Relaxed structures: BaMoO4

Films of BaMoO4 were cut with (001) or (100) faces. Each has the bulk's composition, and bare surfaces. Indices refer to the conventional cell of the ordered crystal (P21/m). The in-plane lattice was held at the bulk's, and all atoms relaxed.

The (100) surface of BaMoO4 (P21/m), 13.8 Å film, relaxed in HSE06:
36
Lattice="5.9107 0 0 0 7.599 0 0 0 25.2541" pbc="T T F"
O 1.478 5.435 6.524
Ba 4.433 4.582 6.683
O 4.433 7.259 6.681
O 3.085 2.258 7.249
O 5.781 2.258 7.249
Mo 4.433 1.169 7.587
Mo 1.478 5.834 8.212
O 1.478 7.546 8.447
O 0.027 5.031 8.865
O 2.928 5.031 8.865
O 4.433 0.856 9.307
Ba 1.478 2.326 9.53
Ba 4.433 5.885 10.979
O 1.478 6.553 11.209
O 3.029 3.21 11.636
O 5.837 3.21 11.636
O 4.433 0.665 12.098
Mo 4.433 2.391 12.33
Mo 1.478 6.904 12.924
O 1.478 1.031 13.156
O 0.074 6.085 13.618
O 2.882 6.085 13.618
O 4.433 2.742 14.045
Ba 1.478 3.41 14.275
Ba 4.433 6.969 15.724
O 1.478 0.84 15.947
O 2.983 4.265 16.389
O 5.884 4.265 16.389
O 4.433 1.749 16.807
Mo 4.433 3.462 17.042
Mo 1.478 0.527 17.667
O 0.13 7.037 18.005
O 2.826 7.037 18.005
O 1.478 2.036 18.573
Ba 1.478 4.713 18.571
O 4.433 3.86 18.73

The (100) surface of BaMoO4 (P21/m), 13.8 Å film, relaxed in PBEsol:
36
Lattice="5.8441 0 0 0 7.5187 0 0 0 25.2541" pbc="T T F"
O 1.461 5.318 6.606
Ba 4.383 4.482 6.783
O 4.383 7.103 6.828
O 3.03 2.213 7.351
O 5.736 2.213 7.351
Mo 4.383 1.119 7.719
Mo 1.461 5.74 8.303
O 1.461 7.475 8.498
O 0.004 4.917 8.954
O 2.918 4.917 8.954
O 4.383 0.853 9.465
Ba 1.461 2.294 9.612
Ba 4.383 5.775 11.039
O 1.461 6.453 11.142
O 2.975 3.204 11.69
O 5.791 3.204 11.69
O 4.383 0.619 12.188
Mo 4.383 2.364 12.388
Mo 1.461 6.833 12.866
O 1.461 1.06 13.066
O 0.053 5.993 13.564
O 2.869 5.993 13.564
O 4.383 2.744 14.112
Ba 1.461 3.422 14.215
Ba 4.383 6.903 15.643
O 1.461 0.825 15.789
O 2.926 4.28 16.3
O 5.84 4.28 16.3
O 4.383 1.721 16.756
Mo 4.383 3.457 16.951
Mo 1.461 0.559 17.535
O 0.108 6.984 17.903
O 2.814 6.984 17.903
O 1.461 2.093 18.427
Ba 1.461 4.715 18.471
O 4.383 3.879 18.648

The (100) surface of BaMoO4 (P21/m), 13.8 Å film, relaxed in r2SCAN:
36
Lattice="5.8716 0 0 0 7.492 0 0 0 25.2541" pbc="T T F"
O 1.468 5.08 6.494
Ba 4.404 4.288 6.654
O 4.404 6.916 6.725
O 3.05 2.023 7.304
O 5.758 2.023 7.304
Mo 4.404 0.934 7.653
Mo 1.468 5.533 8.186
O 1.468 7.267 8.361
O 0.015 4.745 8.876
O 2.921 4.745 8.876
O 4.404 0.631 9.398
Ba 1.468 2.067 9.645
Ba 4.404 5.712 10.953
O 1.468 6.505 11.109
O 3.001 3.179 11.701
O 5.807 3.179 11.701
O 4.404 0.609 12.151
Mo 4.404 2.343 12.405
Mo 1.468 6.821 12.849
O 1.468 1.063 13.103
O 0.065 5.985 13.553
O 2.871 5.985 13.553
O 4.404 2.659 14.145
Ba 1.468 3.452 14.301
Ba 4.404 7.097 15.609
O 1.468 1.041 15.856
O 2.951 4.419 16.379
O 5.857 4.419 16.379
O 4.404 1.897 16.893
Mo 4.404 3.631 17.068
Mo 1.468 0.739 17.601
O 0.114 7.141 17.95
O 2.822 7.141 17.95
O 1.468 2.248 18.529
Ba 1.468 4.876 18.601
O 4.404 4.084 18.76
